Relaxed structures: Ca2Mg2Cu

The outermost plane of Ca on both faces of a (11-20) film of Ca2Mg2Cu was replaced by Li, Sr or Ba. The film has 15 atoms in its cell. They relaxed, at the in-plane lattice that an earlier step gave it.

A (11-20) film of Ca2Mg2Cu, about 8 Å thick (on the ordered crystal's own axes), relaxed in PBEsol:
15
Lattice="8.0385 0 0 -1.2775 5.9843 0 0 0 18.213" pbc="T T F"
Mg 5.133 1.048 6.472
Ca 0.681 1.669 6.484
Ca 6.08 4.316 6.484
Mg 1.628 4.936 6.472
Cu 3.381 2.992 6.848
Cu 0 0 9.106
Ca 2.837 1.315 9.106
Mg 6.271 2.004 9.106
Mg 0.491 3.98 9.106
Ca 3.924 4.669 9.106
Cu 3.381 2.992 11.365
Mg 5.133 1.048 11.741
Ca 0.681 1.669 11.729
Ca 6.08 4.316 11.729
Mg 1.628 4.936 11.741

A (11-20) film of Ca2Mg2Cu, about 8 Å thick (on the ordered crystal's own axes), relaxed in r2SCAN:
15
Lattice="8.0385 0 0 -1.2775 5.9843 0 0 0 18.213" pbc="T T F"
Ca 0.693 1.667 6.412
Ca 6.068 4.317 6.412
Mg 5.124 1.05 6.451
Mg 1.637 4.934 6.451
Cu 3.381 2.992 6.811
Cu 0 0 9.106
Ca 2.817 1.324 9.106
Mg 6.284 1.992 9.106
Mg 0.477 3.992 9.106
Ca 3.944 4.66 9.106
Cu 3.381 2.992 11.402
Mg 5.124 1.05 11.762
Ca 0.693 1.667 11.801
Ca 6.068 4.317 11.801
Mg 1.637 4.934 11.762

A (11-20) film of Ca2Mg2Cu, about 8 Å thick (on the ordered crystal's own axes), with Li for the outermost Ca, relaxed in PBEsol:
15
Lattice="8.0385 0 0 -1.2775 5.9843 0 0 0 18.2699" pbc="T T F"
Mg 5.162 1.044 6.609
Mg 1.599 4.94 6.609
Li 0.507 1.659 6.889
Cu 3.381 2.992 6.926
Li 6.254 4.326 6.889
Cu 0 0 9.135
Ca 2.739 1.307 9.135
Mg 6.287 2.052 9.135
Mg 0.474 3.932 9.135
Ca 4.022 4.677 9.135
Cu 3.381 2.992 11.344
Li 0.507 1.659 11.381
Li 6.254 4.326 11.381
Mg 5.162 1.044 11.661
Mg 1.599 4.94 11.661

A (11-20) film of Ca2Mg2Cu, about 8 Å thick (on the ordered crystal's own axes), with Li for the outermost Ca, relaxed in r2SCAN:
15
Lattice="8.0385 0 0 -1.2775 5.9843 0 0 0 18.2699" pbc="T T F"
Mg 5.161 1.048 6.602
Mg 1.601 4.936 6.602
Li 0.508 1.669 6.863
Cu 3.381 2.992 6.892
Li 6.253 4.316 6.863
Cu 0 0 9.135
Ca 2.727 1.32 9.135
Mg 6.302 2.04 9.135
Mg 0.459 3.944 9.135
Ca 4.035 4.664 9.135
Li 0.508 1.669 11.407
Cu 3.381 2.992 11.378
Li 6.253 4.316 11.407
Mg 5.161 1.048 11.668
Mg 1.601 4.936 11.668

A (11-20) film of Ca2Mg2Cu, about 8 Å thick (on the ordered crystal's own axes), with Sr for the outermost Ca, relaxed in PBEsol:
15
Lattice="8.0385 0 0 -1.2775 5.9843 0 0 0 18.2699" pbc="T T F"
Sr 0.767 1.671 6.229
Sr 5.994 4.314 6.229
Mg 5.067 1.054 6.475
Mg 1.694 4.93 6.475
Cu 3.381 2.992 6.931
Cu 0 0 9.135
Ca 2.783 1.292 9.135
Mg 6.261 2.007 9.135
Mg 0.5 3.978 9.135
Ca 3.978 4.692 9.135
Cu 3.381 2.992 11.339
Mg 5.067 1.054 11.795
Mg 1.694 4.93 11.795
Sr 0.767 1.671 12.041
Sr 5.994 4.314 12.041

A (11-20) film of Ca2Mg2Cu, about 8 Å thick (on the ordered crystal's own axes), with Sr for the outermost Ca, relaxed in r2SCAN:
15
Lattice="8.0385 0 0 -1.2775 5.9843 0 0 0 18.2699" pbc="T T F"
Sr 0.789 1.67 6.126
Sr 5.972 4.315 6.126
Mg 5.056 1.056 6.458
Mg 1.705 4.928 6.458
Cu 3.381 2.992 6.907
Cu 0 0 9.135
Ca 2.756 1.298 9.135
Mg 6.275 1.996 9.135
Mg 0.486 3.989 9.135
Ca 4.005 4.686 9.135
Cu 3.381 2.992 11.363
Mg 5.056 1.056 11.812
Mg 1.705 4.928 11.812
Sr 0.789 1.67 12.144
Sr 5.972 4.315 12.144

A (11-20) film of Ca2Mg2Cu, about 8 Å thick (on the ordered crystal's own axes), with Ba for the outermost Ca, relaxed in PBEsol:
15
Lattice="8.0385 0 0 -1.2775 5.9843 0 0 0 18.2699" pbc="T T F"
Ba 0.796 1.653 6.049
Ba 5.965 4.331 6.049
Mg 5.032 1.06 6.488
Mg 1.729 4.924 6.488
Cu 3.381 2.992 6.974
Cu 0 0 9.135
Ca 2.733 1.275 9.135
Mg 6.265 2.029 9.135
Mg 0.496 3.955 9.135
Ca 4.028 4.709 9.135
Cu 3.381 2.992 11.296
Mg 5.032 1.06 11.782
Mg 1.729 4.924 11.782
Ba 0.796 1.653 12.221
Ba 5.965 4.331 12.221

A (11-20) film of Ca2Mg2Cu, about 8 Å thick (on the ordered crystal's own axes), with Ba for the outermost Ca, relaxed in r2SCAN:
15
Lattice="8.0385 0 0 -1.2775 5.9843 0 0 0 18.2699" pbc="T T F"
Ba 0.835 1.658 5.899
Ba 5.926 4.326 5.899
Mg 5.022 1.059 6.485
Mg 1.739 4.925 6.485
Cu 3.381 2.992 6.949
Cu 0 0 9.135
Ca 2.7 1.287 9.135
Mg 6.284 2.015 9.135
Mg 0.477 3.97 9.135
Ca 4.061 4.697 9.135
Cu 3.381 2.992 11.321
Mg 5.022 1.059 11.785
Mg 1.739 4.925 11.785
Ba 0.835 1.658 12.371
Ba 5.926 4.326 12.371
